Relaxed structures: Nb2Mo2O11

Sheets with different numbers of (0001) layers were taken from layered Nb2Mo2O11, stacked as in the bulk. Indices refer to the conventional cell of the ordered crystal (R-3m). Each sheet stands free in vacuum, and its atoms and in-plane lattice relaxed.

Nb2Mo2O11 (R-3m), relaxed in HSE06+D3 (VASP):
{"group": "R-3m", "cell": {"a": 5.619, "c": 25.493}, "sites": [["Mo", "6c", 0, 0, 0.1128], ["Nb", "6c", 0, 0, 0.3718], ["O", "6c", 0, 0, 0.179], ["O", "9e", 0, 0.5, 0], ["O", "18h", 0.0092, 0.5046, 0.2445]]}

Nb2Mo2O11 (R-3m), relaxed in rVV10 (our DFT code):
{"group": "R-3m", "cell": {"a": 5.709, "c": 25.159}, "sites": [["Mo", "6c", 0, 0, 0.116], ["Nb", "6c", 0, 0, 0.3731], ["O", "6c", 0, 0, 0.1846], ["O", "9e", 0, 0.5, 0], ["O", "18h", 0.0099, 0.505, 0.2417]]}

A sheet of Nb2Mo2O11 (R-3m), 1 layer, relaxed in HSE06+D3 (VASP):
15
Lattice="5.6345 0 0 -2.8173 4.8797 0 0 0 22.2873" pbc="T T F"
O 0 0 6.604
Mo 0 0 8.273
O 1.454 0.839 8.876
O 4.181 0.839 8.876
O 2.817 3.201 8.876
Nb 2.817 1.627 10.162
O 2.817 0 11.144
O -1.409 2.44 11.144
O 1.409 2.44 11.144
Nb 0 3.253 12.125
O 0 1.678 13.411
O -1.364 4.04 13.411
O 1.364 4.04 13.411
Mo 0 0 14.015
O 0 0 15.683

A sheet of Nb2Mo2O11 (R-3m), 1 layer, relaxed in rVV10 (our DFT code):
15
Lattice="5.731 0 0 -2.8655 4.9632 0 0 0 22.2873" pbc="T T F"
O 0 0 6.533
Mo 0 0 8.233
O 1.48 0.855 8.841
O 4.251 0.855 8.841
O 2.865 3.254 8.841
Nb 2.865 1.654 10.144
O 2.865 0 11.144
O -1.433 2.482 11.144
O 1.433 2.482 11.144
Nb 0 3.309 12.143
O 0 1.709 13.446
O -1.385 4.109 13.446
O 1.385 4.109 13.446
Mo 0 0 14.054
O 0 0 15.755

A sheet of Nb2Mo2O11 (R-3m), 1 layer, relaxed in r2SCAN+D3(BJ) (our DFT code):
15
Lattice="5.6689 0 0 -2.8345 4.9095 0 0 0 22.2873" pbc="T T F"
O 0 0 6.588
Mo 0 0 8.267
O 1.464 0.845 8.866
O 4.205 0.845 8.866
O 2.834 3.219 8.866
Nb 2.834 1.636 10.156
O 2.834 0 11.144
O -1.417 2.455 11.144
O 1.417 2.455 11.144
Nb 0 3.273 12.131
O 0 1.691 13.421
O -1.37 4.064 13.421
O 1.37 4.064 13.421
Mo 0 0 14.02
O 0 0 15.699

A sheet of Nb2Mo2O11 (R-3m), 2 layers, relaxed in HSE06+D3 (VASP):
30
Lattice="5.6239 0 0 -2.812 4.8705 0 0 0 30.6739" pbc="T T F"
O 0 0 6.517
Mo 0 0 8.185
O 1.452 0.838 8.791
O 4.172 0.838 8.791
O 2.812 3.194 8.791
Nb 2.812 1.623 10.08
O -1.404 2.436 11.061
O 1.404 2.436 11.061
O 0 4.868 11.061
Nb 0 3.247 12.046
O 0 1.667 13.329
O -1.368 4.037 13.329
O 1.368 4.037 13.329
Mo 0 0 13.94
O 2.812 1.623 15.047
O 0 0 15.627
Mo 2.812 1.623 16.734
O -1.368 2.457 17.345
O 1.368 2.457 17.345
O 0 4.827 17.345
Nb 0 3.247 18.628
O 0 1.626 19.613
O -1.404 4.058 19.613
O 1.404 4.058 19.613
Nb 0 0 20.594
O 1.36 0.785 21.883
O 4.264 0.785 21.883
O 2.812 3.3 21.883
Mo 2.812 1.623 22.489
O 2.812 1.623 24.157

A sheet of Nb2Mo2O11 (R-3m), 2 layers, relaxed in rVV10 (our DFT code):
30
Lattice="5.7178 0 0 -2.8589 4.9517 0 0 0 30.6739" pbc="T T F"
O 0 0 6.509
Mo 0 0 8.21
O 1.478 0.854 8.821
O 4.239 0.854 8.821
O 2.859 3.245 8.821
Nb 2.859 1.651 10.129
O -1.427 2.477 11.128
O 1.427 2.477 11.128
O 0 4.949 11.128
Nb 0 3.301 12.13
O 0 1.698 13.433
O -1.388 4.103 13.433
O 1.388 4.103 13.433
Mo 0 0 14.047
O 2.859 1.651 14.904
O 0 0 15.77
Mo 2.859 1.651 16.627
O -1.388 2.5 17.241
O 1.388 2.5 17.241
O 0 4.904 17.241
Nb 0 3.301 18.543
O 0 1.653 19.546
O -1.427 4.125 19.546
O 1.427 4.125 19.546
Nb 0 0 20.545
O 1.38 0.797 21.853
O 4.337 0.797 21.853
O 2.859 3.358 21.853
Mo 2.859 1.651 22.464
O 2.859 1.651 24.165

A sheet of Nb2Mo2O11 (R-3m), 2 layers, relaxed in r2SCAN+D3(BJ) (our DFT code):
30
Lattice="5.6574 0 0 -2.8287 4.8995 0 0 0 30.6739" pbc="T T F"
O 0 0 6.609
Mo 0 0 8.287
O 1.463 0.844 8.889
O 4.195 0.844 8.889
O 2.829 3.211 8.889
Nb 2.829 1.633 10.184
O -1.412 2.451 11.169
O 1.412 2.451 11.169
O 0 4.897 11.169
Nb 0 3.266 12.159
O 0 1.679 13.447
O -1.374 4.06 13.447
O 1.374 4.06 13.447
Mo 0 0 14.052
O 2.829 1.633 14.921
O 0 0 15.752
Mo 2.829 1.633 16.622
O -1.374 2.473 17.227
O 1.374 2.473 17.227
O 0 4.853 17.227
Nb 0 3.266 18.515
O 0 1.636 19.505
O -1.412 4.082 19.505
O 1.412 4.082 19.505
Nb 0 0 20.49
O 1.366 0.789 21.785
O 4.291 0.789 21.785
O 2.829 3.322 21.785
Mo 2.829 1.633 22.386
O 2.829 1.633 24.065
